Crystal record: Al3Ga3P4As2 (Cm)

Al3Ga3P4As2 was derived from Ga3P2As (Cm; itself made from GaP by substitution) by making a 1 + 1 superlattice of Ga and Al (001) planes ({0001} on the underlying hexagonal axes).

The geometry is from PBEsol (VASP, 450 eV cutoff) under symmetry constraints. Single-point runs followed with G0W0@PBE (VASP). Values from the machine-learned potential MACE-MPA-0 follow a separate relaxation.

Computing times, on virtual CPUs of a shared server
Method | k-points | One run
PBEsol (VASP) | 6×4×6 | not given
MS2 (GPAW) | 6×4×6 | 7.6 min on 4 CPUs
PBE0@PBE (GPAW) | 4×2×4 | 7.9 min on 2 CPUs
G0W0@PBE (VASP) | 3×2×3 | not given
MACE-MPA-0 | n/a | under 1 s on 1 CPU
One run is the wall time to compute the 12-atom cell from scratch, at fixed geometry with those k-points, plus any analysis of its bands, orbitals and charges, which differs between methods.

The G0W0@PBE k-mesh misses a band edge, which was reached by a step of 0.22 eV along the PBEsol bands. The formation energy's elemental references include orthorhombic P.

The crystal is monoclinic (Cm). Its primitive cell in extended XYZ format, in Å:
12
Lattice="-0.7381 3.83 0 0.0006 0.0001 6.411 10.308 0.0003 -0.0001" pbc="T T T"
P 8.827 1.701 5.617
P 0.715 2.124 2.398
P 7.386 3.409 2.411
P 4.417 0.851 2.4
Al 8.835 1.702 3.225
Al 5.164 2.981 3.136
Al 2.199 0.424 3.134
Ga 0.674 2.116 0.032
Ga 7.421 3.416 0.035
Ga 4.417 0.851 0.044
As 5.181 2.985 5.595
As 2.186 0.421 5.593

Method | Band gap (eV) | Formation energy (eV/atom) | Volume per atom (Å³) | Bulk modulus (GPa)
PBEsol | 1.19 | −0.441 | 21.09 | n/a
G0W0@PBE | 1.99 | n/a | n/a | n/a
MACE-MPA-0 | n/a | −0.488 | 21.80 | 85

In PBEsol the gap is direct; the valence edge is mainly As p and P p. The hybrid PBE0@PBE in the program GPAW disagrees on the band gap, giving 2.66 eV. The tight-binding model GFN1-xTB disagrees on the bulk modulus, giving 62 GPa.

At 0 K, MACE-MPA-0 finds no imaginary vibration in a supercell of 48 atoms.